Computed properties of Ag8In3Bi (R3m)

This crystal was built from Cu8In3Sn (R3m) by replacing Cu by Ag, then replacing Sn by Bi.

The geometry is from r2SCAN (our DFT code, 500 eV cutoff) under symmetry constraints. Values from PBEsol (our DFT code), the machine-learned potential PET-MAD-S 1.6 and the hybrid HSEsol (our DFT code) follow a separate relaxation.

Computing times, on virtual CPUs of a shared AMD EPYC server
Method | k-points | One run
r2SCAN (our DFT code) | 7×7×7 | 3.1 min on 1 CPU
r2SCAN (VASP) | 7×7×7 | not given
PBEsol (our DFT code) | 7×7×7 | 1.9 min on 1 CPU
r2SCAN+SOC (our DFT code) | 7×7×7 | 2.9 min on 4 CPUs
HSE06 (our DFT code) | 7×7×7 | 1.8 min on 16 CPUs
HSEsol (our DFT code) | 7×7×7 | 82 s on 16 CPUs
PET-MAD-S 1.6 | n/a | under 1 s on 1 CPU
One run is the wall time to compute the 12-atom cell from scratch, at fixed geometry with those k-points, plus any analysis of its bands, orbitals and charges, which differs between methods.

HSEsol tends to make a metal's bands too wide and its moments too large, so a GGA is often nearer to measurement. HSEsol is HSE06's screened hybrid on PBEsol in place of PBE. The density of states is a broadened average over interpolated bands, and can be 20% or more from the value at the Fermi level itself. A review of the runs doubts the density of states from PBEsol (our DFT code), r2SCAN (our DFT code), r2SCAN+SOC (our DFT code), HSE06 (our DFT code) and HSEsol (our DFT code), as the k-mesh, or the interpolation on it, may be too coarse.

data_Ag8In3Bi
_symmetry_space_group_name_H-M 'R3m'
_symmetry_Int_Tables_number 160
_cell_length_a 5.573
_cell_length_b 5.573
_cell_length_c 27.342
_cell_angle_alpha 90
_cell_angle_beta 90
_cell_angle_gamma 120
loop_
_atom_site_label
_atom_site_fract_x
_atom_site_fract_y
_atom_site_fract_z
Ag1 0 0 0
Ag2 0 0 0.4998
Ag3 0.1659 0.3319 0.0842
Ag4 0.5005 0.0009 0.2487
In1 0 0 0.1861
In2 0 0 0.6896
In3 0 0 0.8122
Bi1 0 0 0.3129

At 0 K, PET-MAD-S 1.6 finds it unstable, with imaginary vibration at the zone centre (down to 37i cm⁻¹). In r2SCAN it is unstable against its elements.

Property | Method and value
Formation energy (eV/atom) | r2SCAN gives 0.041, PBEsol gives 0.011, PET-MAD-S 1.6 gives 0.054
Volume per atom (Å³) | r2SCAN gives 20.43, PBEsol gives 19.71, PET-MAD-S 1.6 gives 20.50, HSEsol gives 19.80
Density of states within 0.4 eV of E_F (states/eV per atom) | r2SCAN gives 0.28, PBEsol gives 0.29, HSEsol gives 0.24

It has no band gap in r2SCAN. It has none in HSE06 or HSEsol either.